Orthorhombic MnWSi2 from first principles

This crystal was derived from MnVC2 (Amm2; itself made from CrB by substitution) by replacing V by W, then replacing C by Si.

How was it computed?
The geometry is from PBEsol (GPAW, 500 eV cutoff) under symmetry constraints. Single-point runs followed with r2SCAN+rVV10 (VASP). Values from the machine-learned potential PET-OMat-S follow a separate relaxation.

Computing times, on virtual CPUs of a shared server
Method | k-points | One run
PBEsol (GPAW) | 12×9×9 | 1.7 min on 2 CPUs
r2SCAN+rVV10 (VASP) | 12×9×9 | not given
PET-OMat-S | n/a | under 1 s on 1 CPU
One run is the wall time to compute the 4-atom cell from scratch, at fixed geometry with those k-points, plus any analysis of its bands, orbitals and charges, which differs between methods.

The cell's proportions changed by 90% as it relaxed. The density of states is a broadened average over interpolated bands, and can be 20% or more from the value at the Fermi level itself. The properties listed below are for a state with no moment on Mn. The formation energy's elemental references include antiferromagnetic fcc Mn. The Fermi velocity is from interpolated bands, which at times puts it 10 to 20% too low.

Where are the atoms?
The crystal is orthorhombic (Amm2). Its primitive cell in extended XYZ format, in Å:
4
Lattice="3.9729 0 0 0 1.5048 4.3322 0 -1.5048 4.3322" pbc="T T T"
Si 1.986 0 3.58
Si 0 0 5.116
W 0 0 7.476
Mn 1.986 0 1.157

What does the calculation predict?
Property | PBEsol | PET-OMat-S | r2SCAN+rVV10
Formation energy (eV/atom) | −0.134 | −0.084 | n/a
Volume per atom (Å³) | 12.95 | 13.10 | n/a
Bulk modulus (GPa) | n/a | 199 | n/a
Density of states at E_F (states/eV per atom) | 0.66 | n/a | 0.56
Mean Fermi velocity (10⁵ m/s) | 2.6 | n/a | 2.8

It has no band gap in PBEsol, and the states at the Fermi level are mainly Mn d and W d.

What is known of its stability?
At 0 K, PET-OMat-S finds it unstable, with imaginary vibration in a supercell of 64 atoms (down to 35i cm⁻¹).